Relaxed structures: LaYO3

In LaYO3, one Y atom in 6 was replaced by Sr or Zr. All runs used one cell of 30 atoms, in which the atoms and the lattice relaxed.

LaYO3 (R-3), relaxed in PBEsol (Quantum ESPRESSO):
{"group": "R-3", "cell": {"a": 5.953, "c": 15.325}, "sites": [["La", "6c", 0, 0, 0.1335], ["O", "18f", 0.0199, 0.2983, 0.2525], ["Y", "6c", 0, 0, 0.3545]]}

Sr substituting for Y in LaYO3 (R-3), 1 in 6, spin-polarized, relaxed in PBEsol (Quantum ESPRESSO):
30
Lattice="-2.9995 5.1953 0 2.9995 5.1953 0 0 0 -15.3309" pbc="T T T"
Y 0 3.464 -14.978
O 0.767 5.39 -14.077
O -1.715 7.032 -14.077
O 0.948 8.36 -14.077
La 0 0 -13.336
La 0 6.927 -12.277
O -0.761 1.554 -11.5
O 2.035 3.759 -11.5
O -1.273 5.078 -11.5
Y 0 3.464 -10.585
Y 0 0 -9.959
O 0.768 1.898 -9.028
O -1.74 3.581 -9.028
O 0.972 4.912 -9.028
La 0 6.927 -8.186
La 0 3.464 -7.207
O -0.72 5.462 -6.367
O 1.629 7.036 -6.367
O -0.909 8.283 -6.367
Sr 0 0 -5.545
Y 0 6.927 -4.734
O 1.211 5.322 -3.76
O -1.995 6.681 -3.76
O 0.785 8.778 -3.76
La 0 3.464 -3.034
La 0 0 -2.067
O -0.929 2.003 -1.177
O 1.729 3.389 -1.177
O -0.8 4.999 -1.177
Y 0 6.927 -0.328

Zr substituting for Y in LaYO3 (R-3), 1 in 6, spin-polarized, relaxed in PBEsol (Quantum ESPRESSO):
30
Lattice="-2.9622 5.1306 0 2.9622 5.1306 0 0 0 -15.3053" pbc="T T T"
Y 0 3.42 -14.993
O 0.761 5.3 -14.082
O -1.715 6.952 -14.082
O 0.954 8.27 -14.082
La 0 0 -13.252
La 0 6.841 -12.204
O -0.735 1.537 -11.435
O 1.998 3.725 -11.435
O -1.263 4.999 -11.435
Y 0 3.42 -10.493
Y 0 0 -9.862
O 0.725 1.891 -8.899
O -1.687 3.557 -8.899
O 0.962 4.813 -8.899
La 0 6.841 -8.204
La 0 3.42 -7.106
O -1.097 5.422 -6.31
O 1.777 6.6 -6.31
O -0.68 8.5 -6.31
Zr 0 0 -5.373
Y 0 6.841 -4.832
O 1.307 5.216 -3.939
O -2.06 6.521 -3.939
O 0.754 8.785 -3.939
La 0 3.42 -3.074
La 0 0 -2.023
O -0.964 2.009 -1.289
O 1.704 3.291 -1.289
O -0.74 4.961 -1.289
Y 0 6.841 -0.303
